Relaxed structures: CoNiCuAl3

Films of CoNiCuAl3 with (010) faces were cut to different thicknesses. Each has the bulk's composition, and bare surfaces. Indices refer to the conventional cell of the ordered crystal (Amm2). The in-plane lattice was held at the bulk's, and all atoms relaxed.

CoNiCuAl3 (Amm2), relaxed in PBEsol (VASP):
{"group": "Amm2", "cell": {"a": 2.855, "b": 4.079, "c": 12.294}, "sites": [["Al", "2b", 0.5, 0, 0.1681], ["Al", "2b", 0.5, 0, 0.4941], ["Al", "2b", 0.5, 0, 0.8378], ["Co", "2a", 0, 0, 0.3316], ["Cu", "2a", 0, 0, 0.6671], ["Ni", "2a", 0, 0, 0.0012]]}

The (010) surface of CoNiCuAl3 (Amm2), 4.1 Å film, relaxed in r2SCAN (VASP):
12
Lattice="12.3087 0 0 0 2.8455 0 0 0 15.0455" pbc="T T F"
Al 0.118 1.422 6.409
Al 4.079 1.422 6.369
Al 8.113 1.422 6.505
Cu 10.272 2.845 6.502
Co 2.101 2.845 6.62
Ni 6.089 2.845 6.643
Co 8.256 2.845 8.425
Ni 12.243 2.845 8.403
Al 1.958 1.422 8.541
Cu 4.117 2.845 8.544
Al 6.272 1.422 8.636
Al 10.233 1.422 8.677

The (010) surface of CoNiCuAl3 (Amm2), 4.1 Å film, relaxed in PBEsol (VASP):
12
Lattice="12.294 0 0 0 2.8554 0 0 0 15.0455" pbc="T T F"
Al 0.127 1.427 6.397
Al 4.073 1.427 6.35
Al 8.096 1.427 6.48
Cu 10.26 2.854 6.51
Co 2.105 2.854 6.644
Ni 6.074 2.854 6.657
Co 8.252 2.854 8.401
Ni 12.221 2.854 8.389
Cu 4.113 2.854 8.535
Al 1.949 1.427 8.565
Al 6.274 1.427 8.649
Al 10.22 1.427 8.695

The (010) surface of CoNiCuAl3 (Amm2), 6.1 Å film, relaxed in r2SCAN (VASP):
18
Lattice="12.3087 0 0 0 2.8455 0 0 0 17.091" pbc="T T F"
Al 4.071 1.421 6.286
Al 0.121 1.421 6.439
Al 8.122 1.421 6.5
Cu 10.268 2.844 6.462
Ni 6.088 2.844 6.633
Co 2.109 2.844 6.651
Al 1.967 1.421 8.546
Al 6.25 1.421 8.546
Al 10.244 1.421 8.546
Cu 4.099 2.844 8.546
Co 8.257 2.844 8.546
Ni 12.249 2.844 8.546
Co 2.109 2.844 10.44
Ni 6.088 2.844 10.458
Al 8.122 1.421 10.591
Cu 10.268 2.844 10.629
Al 0.121 1.421 10.652
Al 4.071 1.421 10.805

The (010) surface of CoNiCuAl3 (Amm2), 6.1 Å film, relaxed in PBEsol (VASP):
18
Lattice="12.294 0 0 0 2.8554 0 0 0 17.091" pbc="T T F"
Al 4.066 1.426 6.281
Al 0.123 1.426 6.435
Al 8.111 1.426 6.502
Cu 10.256 2.854 6.458
Ni 6.073 2.854 6.636
Co 2.112 2.854 6.653
Al 1.966 1.426 8.546
Al 6.244 1.426 8.546
Al 10.23 1.426 8.546
Cu 4.098 2.854 8.546
Co 8.25 2.854 8.546
Ni 12.228 2.854 8.546
Co 2.112 2.854 10.438
Ni 6.073 2.854 10.455
Al 8.111 1.426 10.589
Cu 10.256 2.854 10.633
Al 0.123 1.426 10.656
Al 4.066 1.426 10.81

The (010) surface of CoNiCuAl3 (Amm2), 8.2 Å film, relaxed in r2SCAN (VASP):
24
Lattice="12.3087 0 0 0 2.8455 0 0 0 19.1365" pbc="T T F"
Al 4.058 1.421 6.345
Cu 10.263 2.844 6.364
Al 0.129 1.421 6.469
Al 8.112 1.421 6.47
Ni 6.093 2.844 6.622
Co 2.097 2.844 6.708
Al 10.243 1.421 8.422
Al 6.241 1.421 8.537
Co 8.255 2.844 8.538
Al 1.993 1.421 8.603
Cu 4.115 2.844 8.584
Ni 12.255 2.844 8.599
Al 8.147 1.421 10.534
Ni 6.101 2.844 10.538
Al 0.086 1.421 10.6
Co 2.1 2.844 10.598
Cu 10.269 2.844 10.553
Al 4.089 1.421 10.714
Co 8.251 2.844 12.429
Ni 12.247 2.844 12.514
Al 1.957 1.421 12.667
Al 6.284 1.421 12.668
Al 10.212 1.421 12.791
Cu 4.108 2.844 12.773

The (010) surface of CoNiCuAl3 (Amm2), 8.2 Å film, relaxed in PBEsol (VASP):
24
Lattice="12.294 0 0 0 2.8554 0 0 0 19.1365" pbc="T T F"
Al 4.054 1.426 6.345
Cu 10.253 2.854 6.351
Al 0.137 1.426 6.463
Al 8.098 1.426 6.464
Ni 6.078 2.854 6.631
Co 2.101 2.854 6.721
Al 10.229 1.426 8.412
Al 6.234 1.426 8.541
Co 8.247 2.854 8.534
Al 1.99 1.426 8.613
Cu 4.111 2.854 8.594
Ni 12.233 2.854 8.596
Al 8.137 1.426 10.523
Ni 6.086 2.854 10.541
Cu 10.258 2.854 10.543
Al 0.087 1.426 10.595
Co 2.1 2.854 10.603
Al 4.082 1.426 10.725
Co 8.248 2.854 12.415
Ni 12.225 2.854 12.506
Al 1.951 1.426 12.672
Al 6.284 1.426 12.673
Al 10.201 1.426 12.791
Cu 4.106 2.854 12.786
